Relaxed structures: LaYIn6

In LaYIn6, one In atom in 24 (next to 8 In, 2 La and 2 Y) was replaced by Al, Zn or Tl. All runs used one cell of 32 atoms, in which the atoms and the lattice relaxed.

LaYIn6 (P4/mmm), relaxed in r2SCAN:
{"group": "P4/mmm", "cell": {"a": 4.694, "c": 9.385}, "sites": [["In", "1c", 0.5, 0.5, 0], ["In", "1d", 0.5, 0.5, 0.5], ["In", "4i", 0, 0.5, 0.2573], ["La", "1a", 0, 0, 0], ["Y", "1b", 0, 0, 0.5]]}

LaYIn6 (P4/mmm), relaxed in PBEsol:
{"group": "P4/mmm", "cell": {"a": 4.639, "c": 9.268}, "sites": [["In", "1c", 0.5, 0.5, 0], ["In", "1d", 0.5, 0.5, 0.5], ["In", "4i", 0, 0.5, 0.2567], ["La", "1a", 0, 0, 0], ["Y", "1b", 0, 0, 0.5]]}

LaYIn6 (P4/mmm), relaxed in r2SCAN+D3(BJ):
{"group": "P4/mmm", "cell": {"a": 4.663, "c": 9.323}, "sites": [["In", "1c", 0.5, 0.5, 0], ["In", "1d", 0.5, 0.5, 0.5], ["In", "4i", 0, 0.5, 0.2573], ["La", "1a", 0, 0, 0], ["Y", "1b", 0, 0, 0.5]]}

LaYIn6 (P4/mmm), relaxed in HSE06:
{"group": "P4/mmm", "cell": {"a": 4.695, "c": 9.387}, "sites": [["In", "1c", 0.5, 0.5, 0], ["In", "1d", 0.5, 0.5, 0.5], ["In", "4i", 0, 0.5, 0.257], ["La", "1a", 0, 0, 0], ["Y", "1b", 0, 0, 0.5]]}

Al substituting for In (next to 8 In, 2 La and 2 Y) in LaYIn6 (P4/mmm), 1 in 24, relaxed in r2SCAN:
32
Lattice="0 9.3571 0 -9.374 0 0 4.687 4.6785 9.3544" pbc="T T T"
La -4.687 0.002 0.003
La 0 0.018 0.016
In -7.048 2.339 0.05
In -2.326 2.339 0.05
La -4.687 4.677 0.003
La 0 4.661 0.016
In -7.036 7.018 0.006
In -2.338 7.018 0.006
In -4.687 2.339 2.41
Al 0 2.339 2.414
In -7.053 4.636 2.406
In -2.321 4.636 2.406
In -4.687 7.018 2.406
In 0 7.018 2.407
In -7.053 9.4 2.406
In -2.321 9.4 2.406
In -2.316 2.339 4.646
In 2.316 2.339 4.646
Y -4.687 4.677 4.67
Y 0 4.652 4.657
In -2.338 7.018 4.667
In 2.338 7.018 4.667
Y -4.687 9.358 4.67
Y 0 9.383 4.657
In -2.344 4.679 6.946
In 2.344 4.679 6.946
In -4.687 7.018 6.945
In 0 7.018 6.94
In -2.344 9.357 6.946
In 2.344 9.357 6.946
In -4.687 11.696 6.945
In 0 11.696 6.953

Al substituting for In (next to 8 In, 2 La and 2 Y) in LaYIn6 (P4/mmm), 1 in 24, relaxed in PBEsol:
32
Lattice="0 9.249 0 -9.2654 0 0 4.6327 4.6245 9.2402" pbc="T T T"
La -4.633 0.002 0.004
La 0 0.017 0.015
In -6.965 2.312 0.04
In -2.301 2.312 0.04
La -4.633 4.622 0.004
La 0 4.608 0.015
In -6.954 6.937 0.008
In -2.311 6.937 0.008
In -4.633 2.312 2.376
Al 0 2.312 2.374
In -6.97 4.586 2.371
In -2.296 4.586 2.371
In -4.633 6.937 2.371
In 0 6.937 2.372
In -6.97 9.288 2.371
In -2.296 9.288 2.371
In -2.291 2.312 4.593
In 2.291 2.312 4.593
Y -4.633 4.623 4.614
Y 0 4.6 4.601
In -2.312 6.937 4.61
In 2.312 6.937 4.61
Y -4.633 9.251 4.614
Y 0 9.273 4.601
In -2.317 4.625 6.867
In 2.317 4.625 6.867
In -4.633 6.937 6.865
In 0 6.937 6.861
In -2.317 9.248 6.867
In 2.317 9.248 6.867
In -4.633 11.561 6.867
In 0 11.561 6.874

Al substituting for In (next to 8 In, 2 La and 2 Y) in LaYIn6 (P4/mmm), 1 in 24, relaxed in r2SCAN+D3(BJ):
32
Lattice="0 9.2962 0 -9.3131 0 0 4.6566 4.6481 9.293" pbc="T T T"
La -4.657 0.002 0.003
La 0 0.018 0.015
In -7.002 2.324 0.047
In -2.311 2.324 0.047
La -4.657 4.646 0.003
La 0 4.63 0.015
In -6.991 6.972 0.007
In -2.323 6.972 0.007
In -4.657 2.324 2.393
Al 0 2.324 2.396
In -7.007 4.607 2.388
In -2.306 4.607 2.388
In -4.657 6.972 2.389
In 0 6.972 2.39
In -7.007 9.338 2.388
In -2.306 9.338 2.388
In -2.301 2.324 4.616
In 2.301 2.324 4.616
Y -4.657 4.645 4.64
Y 0 4.622 4.626
In -2.323 6.972 4.636
In 2.323 6.972 4.636
Y -4.657 9.299 4.64
Y 0 9.322 4.626
In -2.329 4.649 6.902
In 2.329 4.649 6.902
In -4.657 6.972 6.9
In 0 6.972 6.896
In -2.329 9.296 6.902
In 2.329 9.296 6.902
In -4.657 11.62 6.901
In 0 11.62 6.908

Al substituting for In (next to 8 In, 2 La and 2 Y) in LaYIn6 (P4/mmm), 1 in 24, relaxed in HSE06:
32
Lattice="0 9.3551 0 -9.3789 0 0 4.6895 4.6776 9.354" pbc="T T T"
La -4.689 0.001 0.003
La 0 0.02 0.019
In -7.049 2.339 0.042
In -2.33 2.339 0.042
La -4.689 4.676 0.003
La 0 4.658 0.019
In -7.04 7.016 0.008
In -2.338 7.016 0.008
In -4.689 2.339 2.407
Al 0 2.339 2.407
In -7.054 4.637 2.403
In -2.325 4.637 2.403
In -4.689 7.016 2.404
In 0 7.016 2.405
In -7.054 9.396 2.403
In -2.325 9.396 2.403
In -2.32 2.339 4.647
In 2.32 2.339 4.647
Y 0 4.649 4.655
Y -4.689 4.676 4.671
In -2.339 7.016 4.667
In 2.339 7.016 4.667
Y -4.689 9.357 4.671
Y 0 9.384 4.655
In -2.345 4.678 6.949
In 2.345 4.678 6.949
In -4.689 7.016 6.948
In 0 7.016 6.942
In -2.345 9.355 6.949
In 2.345 9.355 6.949
In -4.689 11.694 6.95
In 0 11.694 6.954

Zn substituting for In (next to 8 In, 2 La and 2 Y) in LaYIn6 (P4/mmm), 1 in 24, relaxed in r2SCAN:
32
Lattice="0 9.3642 0 -9.3658 0 0 4.6829 4.6821 9.3453" pbc="T T T"
La 0 0.006 0.004
In -7.052 2.341 0.05
In -2.314 2.341 0.05
La -4.683 4.681 0.006
La 0 4.676 0.004
In -7.029 7.023 0.014
In -2.337 7.023 0.014
La -4.683 9.366 0.006
In -4.683 2.341 2.407
Zn 0 2.341 2.427
In -7.06 4.63 2.403
In -2.305 4.63 2.403
In -4.683 7.023 2.405
In 0 7.023 2.401
In -7.06 9.417 2.403
In -2.305 9.417 2.403
In -2.299 2.341 4.633
In 2.299 2.341 4.633
Y -4.683 4.678 4.665
Y 0 4.675 4.663
In -7.026 7.023 4.659
In -2.339 7.023 4.659
Y -4.683 9.369 4.665
Y 0 9.371 4.663
In -2.341 4.683 6.939
In 2.341 4.683 6.939
In -4.683 7.023 6.939
In 0 7.023 6.949
In -2.341 9.363 6.939
In 2.341 9.363 6.939
In -4.683 11.705 6.927
In 0 11.705 6.938

Zn substituting for In (next to 8 In, 2 La and 2 Y) in LaYIn6 (P4/mmm), 1 in 24, relaxed in PBEsol:
32
Lattice="0 9.2543 0 -9.2539 0 0 4.627 4.6271 9.2317" pbc="T T T"
La 0 0.006 0.003
In -6.968 2.314 0.046
In -2.286 2.314 0.046
La -4.627 4.625 0.006
La 0 4.621 0.003
In -6.944 6.941 0.014
In -2.31 6.941 0.014
La -4.627 9.256 0.006
In -4.627 2.314 2.373
Zn 0 2.314 2.385
In -6.976 4.577 2.369
In -2.278 4.577 2.369
In -4.627 6.941 2.37
In 0 6.941 2.367
In -6.976 9.305 2.369
In -2.278 9.305 2.369
In -2.271 2.314 4.577
In 2.271 2.314 4.577
Y -4.627 4.623 4.609
Y 0 4.619 4.606
In -6.942 6.941 4.602
In -2.311 6.941 4.602
Y -4.627 9.259 4.609
Y 0 9.262 4.606
In -4.627 11.568 6.849
In -2.313 4.628 6.861
In 2.313 4.628 6.861
In -4.627 6.941 6.861
In 0 6.941 6.87
In -2.313 9.254 6.861
In 2.313 9.254 6.861
In 0 11.568 6.861

Zn substituting for In (next to 8 In, 2 La and 2 Y) in LaYIn6 (P4/mmm), 1 in 24, relaxed in r2SCAN+D3(BJ):
32
Lattice="0 9.3002 0 -9.3039 0 0 4.652 4.6501 9.2848" pbc="T T T"
La 0 0.006 0.003
In -7.006 2.325 0.049
In -2.298 2.325 0.049
La -4.652 4.648 0.006
La 0 4.644 0.003
In -6.982 6.975 0.015
In -2.322 6.975 0.015
La -4.652 9.302 0.006
In -4.652 2.325 2.39
Zn 0 2.325 2.407
In -7.014 4.598 2.386
In -2.29 4.598 2.386
In -4.652 6.975 2.388
In 0 6.975 2.384
In -7.014 9.352 2.386
In -2.29 9.352 2.386
In -2.284 2.325 4.603
In 2.284 2.325 4.603
Y -4.652 4.644 4.635
Y 0 4.641 4.632
In -6.98 6.975 4.628
In -2.324 6.975 4.628
Y -4.652 9.306 4.635
Y 0 9.309 4.632
In -2.325 4.651 6.895
In 2.325 4.651 6.895
In -4.652 6.975 6.896
In 0 6.975 6.905
In -2.325 9.299 6.895
In 2.325 9.299 6.895
In -4.652 11.625 6.885
In 0 11.625 6.896

Zn substituting for In (next to 8 In, 2 La and 2 Y) in LaYIn6 (P4/mmm), 1 in 24, relaxed in HSE06:
32
Lattice="0 9.3671 0 -9.3656 0 0 4.6828 4.6835 9.3523" pbc="T T T"
La 0 0.001 -0.001
In -7.052 2.342 0.045
In -2.313 2.342 0.045
La -4.683 4.682 0.007
La 0 4.683 -0.001
In -7.027 7.025 0.014
In -2.339 7.025 0.014
La -4.683 9.369 0.007
In -4.683 2.342 2.406
Zn 0 2.342 2.415
In -7.06 4.635 2.403
In -2.306 4.635 2.403
In -4.683 7.025 2.403
In 0 7.025 2.399
In -7.06 9.415 2.403
In -2.306 9.415 2.403
In -2.3 2.342 4.639
In 2.3 2.342 4.639
Y -4.683 4.679 4.669
Y 0 4.682 4.671
In -7.026 7.025 4.663
In -2.34 7.025 4.663
Y -4.683 9.372 4.669
Y 0 9.369 4.671
In -2.341 4.685 6.948
In 2.341 4.685 6.948
In -4.683 7.025 6.948
In -2.341 9.366 6.948
In 2.341 9.366 6.948
In -4.683 11.709 6.934
In 0 11.709 6.947
In 0 7.025 6.961

Tl substituting for In (next to 8 In, 2 La and 2 Y) in LaYIn6 (P4/mmm), 1 in 24, relaxed in r2SCAN:
32
Lattice="0 9.3913 0 -9.4035 0 0 4.7017 4.6957 9.3927" pbc="T T T"
La 0 4.695 0.004
In -7.054 7.043 0
In -2.35 7.043 0
La 0 9.392 0.004
In -4.702 2.348 2.416
Tl 0 2.348 2.411
In -7.037 4.717 2.42
In -2.367 4.717 2.42
In -4.702 7.043 2.421
In 0 7.043 2.42
In -7.037 9.37 2.42
In -2.367 9.37 2.42
Y -4.702 4.695 4.704
Y 0 4.698 4.697
In -2.353 7.043 4.701
In 2.353 7.043 4.701
Y -4.702 9.392 4.704
Y 0 9.389 4.697
In -7.036 11.739 4.709
In -2.367 11.739 4.709
In -2.351 4.694 6.977
In 2.351 4.694 6.977
In -4.702 7.043 6.98
In 0 7.043 6.972
In -2.351 9.393 6.977
In 2.351 9.393 6.977
In -4.702 11.739 6.984
In 0 11.739 6.967
In -2.335 7.043 9.358
In 2.335 7.043 9.358
La 0 9.394 9.39
La 0 14.084 9.39

Tl substituting for In (next to 8 In, 2 La and 2 Y) in LaYIn6 (P4/mmm), 1 in 24, relaxed in PBEsol:
32
Lattice="0 9.2807 0 -9.2915 0 0 4.6457 4.6404 9.2766" pbc="T T T"
La 0 4.64 0.003
La 0 9.281 0.003
In -4.646 2.32 2.38
Tl 0 2.32 2.377
In -6.955 4.658 2.383
In -2.337 4.658 2.383
In -4.646 6.961 2.384
In 0 6.961 2.383
In -6.955 9.263 2.383
In -2.337 9.263 2.383
Y -4.646 4.641 4.644
Y 0 4.643 4.639
In -2.324 6.961 4.643
In 2.324 6.961 4.643
Y -4.646 9.281 4.644
Y 0 9.278 4.639
In -6.954 11.601 4.649
In -2.337 11.601 4.649
In -2.323 4.639 6.896
In 2.323 4.639 6.896
In -4.646 6.961 6.899
In 0 6.961 6.893
In -2.323 9.282 6.896
In 2.323 9.282 6.896
In -4.646 11.601 6.902
In 0 11.601 6.888
In -2.309 6.961 9.251
In 2.309 6.961 9.251
La 0 9.283 9.273
In -2.324 11.601 9.275
In 2.324 11.601 9.275
La 0 13.918 9.273

Tl substituting for In (next to 8 In, 2 La and 2 Y) in LaYIn6 (P4/mmm), 1 in 24, relaxed in r2SCAN+D3(BJ):
32
Lattice="0 9.3287 0 -9.3429 0 0 4.6715 4.6643 9.3317" pbc="T T T"
La 0 4.663 0.004
La 0 9.33 0.004
In -4.671 2.332 2.399
Tl 0 2.332 2.395
In -6.992 4.684 2.403
In -2.351 4.684 2.403
In -4.671 6.997 2.404
In 0 6.997 2.402
In -6.992 9.309 2.403
In -2.351 9.309 2.403
Y -4.671 4.665 4.673
Y 0 4.667 4.666
In -2.337 6.997 4.671
In 2.337 6.997 4.671
Y -4.671 9.328 4.673
Y 0 9.326 4.666
In -6.991 11.661 4.679
In -2.352 11.661 4.679
In -2.336 4.663 6.933
In 2.336 4.663 6.933
In -4.671 6.997 6.936
In 0 6.997 6.928
In -2.336 9.33 6.933
In 2.336 9.33 6.933
In -4.671 11.661 6.94
In 0 11.661 6.923
In -2.32 6.997 9.299
In 2.32 6.997 9.299
La 0 9.332 9.329
In -2.337 11.661 9.33
In 2.337 11.661 9.33
La 0 13.99 9.329

Tl substituting for In (next to 8 In, 2 La and 2 Y) in LaYIn6 (P4/mmm), 1 in 24, relaxed in HSE06:
32
Lattice="0 9.3904 0 -9.4055 0 0 4.7028 4.6952 9.3959" pbc="T T T"
La 0 4.695 0.003
La 0 9.39 0.003
In -4.703 2.348 2.414
Tl 0 2.348 2.411
In -7.04 4.714 2.417
In -2.366 4.714 2.417
In -4.703 7.043 2.418
In 0 7.043 2.417
In -7.04 9.372 2.417
In -2.366 9.372 2.417
Y -4.703 4.696 4.704
Y 0 4.698 4.698
In -2.353 7.043 4.703
In 2.353 7.043 4.703
Y -4.703 9.39 4.704
Y 0 9.388 4.698
In -7.039 11.738 4.711
In -2.367 11.738 4.711
In -2.352 4.694 6.982
In 2.352 4.694 6.982
In -4.703 7.043 6.986
In 0 7.043 6.978
In -2.352 9.392 6.982
In 2.352 9.392 6.982
In -4.703 11.738 6.988
In 0 11.738 6.973
La 0 4.693 9.393
In -2.338 7.043 9.367
In 2.338 7.043 9.367
La 0 9.393 9.393
In -2.352 11.738 9.394
In 2.352 11.738 9.394
